Relaxed structures: Fe3Co4Pt

In Fe3Co4Pt, every Co atom was replaced by Mn, Ni or Pd. Each began in the structure of Fe3Co4Pt, and the atoms and the lattice relaxed within its symmetry.

Fe3Ni4Pt (I4/mmm), spin-polarized, relaxed in LDA (VASP):
{"group": "I4/mmm", "cell": {"a": 3.523, "c": 14.194}, "sites": [["Fe", "2b", 0, 0, 0.5], ["Fe", "4e", 0, 0, 0.2498], ["Ni", "8g", 0, 0.5, 0.1301], ["Pt", "2a", 0, 0, 0]]}

Fe3Pd4Pt (I4/mmm), held on the lattice of Fe3Co4Pt, spin-polarized, relaxed in LDA (VASP):
{"group": "I4/mmm", "cell": {"a": 3.814, "c": 12.221}, "sites": [["Fe", "2b", 0, 0, 0.5], ["Fe", "4e", 0, 0, 0.2489], ["Pd", "8g", 0, 0.5, 0.1321], ["Pt", "2a", 0, 0, 0]]}
